Relaxed structures: SnGeSi4

Biaxial strain was applied to SnGeSi4 in the (001) plane. Positive strain is tensile. Indices refer to the conventional cell of the ordered crystal (Imm2). On the tetragonal axes of the simpler crystal in which Si and Ge aren't told apart, (001) is of the type {001}. The atoms and the rest of the lattice relaxed, so that the only stress is the imposed one.

SnGeSi4 (Imm2), +0.5% biaxial strain in the (001) plane, relaxed in PBEsol (VASP):
{"group": "Imm2", "cell": {"a": 4.012, "b": 4.018, "c": 16.91}, "sites": [["Ge", "2b", 0, 0.5, 0.8385], ["Si", "2a", 0, 0, 0.2586], ["Si", "2a", 0, 0, 0.5723], ["Si", "2a", 0, 0, 0.9189], ["Si", "2b", 0, 0.5, 0.496], ["Sn", "2b", 0, 0.5, 0.1658]]}

SnGeSi4 (Imm2), +1% biaxial strain in the (001) plane, relaxed in PBEsol (VASP):
{"group": "Imm2", "cell": {"a": 4.032, "b": 4.038, "c": 16.839}, "sites": [["Ge", "2a", 0, 0, 0.8385], ["Si", "2a", 0, 0, 0.496], ["Si", "2b", 0, 0.5, 0.2586], ["Si", "2b", 0, 0.5, 0.5723], ["Si", "2b", 0, 0.5, 0.9189], ["Sn", "2a", 0, 0, 0.1657]]}

SnGeSi4 (Imm2), +1.5% biaxial strain in the (001) plane, relaxed in PBEsol (VASP):
{"group": "Imm2", "cell": {"a": 4.052, "b": 4.058, "c": 16.766}, "sites": [["Ge", "2a", 0, 0, 0.8386], ["Si", "2a", 0, 0, 0.496], ["Si", "2b", 0, 0.5, 0.2586], ["Si", "2b", 0, 0.5, 0.5722], ["Si", "2b", 0, 0.5, 0.919], ["Sn", "2a", 0, 0, 0.1657]]}

SnGeSi4 (Imm2), +1.5% biaxial strain in the (001) plane, other dimensions held, relaxed in PBEsol (VASP):
{"group": "Imm2", "cell": {"a": 4.052, "b": 4.058, "c": 16.981}, "sites": [["Ge", "2b", 0, 0.5, 0.8385], ["Si", "2a", 0, 0, 0.2585], ["Si", "2a", 0, 0, 0.5724], ["Si", "2a", 0, 0, 0.9189], ["Si", "2b", 0, 0.5, 0.496], ["Sn", "2b", 0, 0.5, 0.1657]]}
